Crystal record: TlYbO2 (R-3m)

TlYbO2 was modelled from RbYbO2 (R-3m) by replacing Rb by Tl.

How was it computed?
We optimised the atoms and lattice with plane-wave HSE06 in VASP, keeping the symmetry. For comparison we relaxed it with r2SCAN (VASP).

Computing times, on virtual CPUs of a shared Intel Xeon server
Method | k-points | One run
HSE06 (VASP) | 5×5×5 | 5.4 min on 6 CPUs
r2SCAN (VASP) | 10×10×10 | 2.1 min on 1 CPU
SCAN+rVV10 (VASP) | 10×10×10 | 2.4 min on 1 CPU
mBJ (VASP) | 10×10×10 | 2.4 min on 1 CPU
One run is the wall time to compute the 4-atom cell from scratch, at fixed geometry with those k-points, plus any analysis of its bands, orbitals and charges, which differs between methods. Semilocal runs correct the energies, forces and stresses of HSE06 (VASP) for a coarse k-mesh, and a single run's time leaves them out.

A machine-learned potential finds that this structure, once disturbed, distorts and gains at least 53 meV per atom. Spin-orbit coupling is left out of the properties listed below, though the crystal holds Tl. HSE06: The 4f electrons are frozen in the core as in Yb3+, so there are no 4f levels or moments. r2SCAN: The 4f electrons are frozen in the core as in Yb3+, so there are no 4f levels or moments. HSE06 (VASP): The Yb_3 pseudopotential probably shares the error of its neighbour Lu_3, which makes bonds to O and F up to about 1% shorter than in all-electron runs with the same functional, and volumes up to 4% smaller. r2SCAN (VASP): The Yb_3 pseudopotential probably shares the error of its neighbour Lu_3, which makes bonds to O and F up to about 1% shorter than in all-electron runs with the same functional, and volumes up to 4% smaller. The HSE06 k-mesh is coarse, which can put its gap about 0.05 eV off.

Where are the atoms?
The crystal is trigonal (R-3m). Its primitive cell in JSON:
{"lattice_angstrom": [[-3.3907, 0.0, 0.0], [1.6954, -2.9364, 0.0], [1.6954, 0.9788, 6.4662]], "species": ["O", "O", "Tl", "Yb"], "fractional": [[0.4458, 0.2229, 0.6688], [0.5542, 0.7771, 0.3312], [0.0, 0.0, 0.0], [0.0, 0.5, 0.5]]}

What does the calculation predict?
Property | Method and value
Band gap (eV) | HSE06 gives 2.00, r2SCAN gives 1.55
Formation energy (eV/atom) | r2SCAN gives −2.709
Volume per atom (Å³) | HSE06 gives 16.10, r2SCAN gives 16.06

In ABINIT, PBEsol gives a band gap of 0.00 eV (while in VASP it gives 1.29 eV). All-electron WC in the program FLEUR disagrees on the band gap, giving 0.00 eV. The machine-learned potential MACE-MPA-0 disagrees on the formation energy, giving −1.985 eV/atom.

What is known of its stability?
At 0 K, PBEsol in the program VASP finds no imaginary vibration at the zone centre, though the machine-learned potential MACE-MPA-0 finds it unstable, with imaginary vibration in a supercell of 16 atoms (down to 129i cm⁻¹).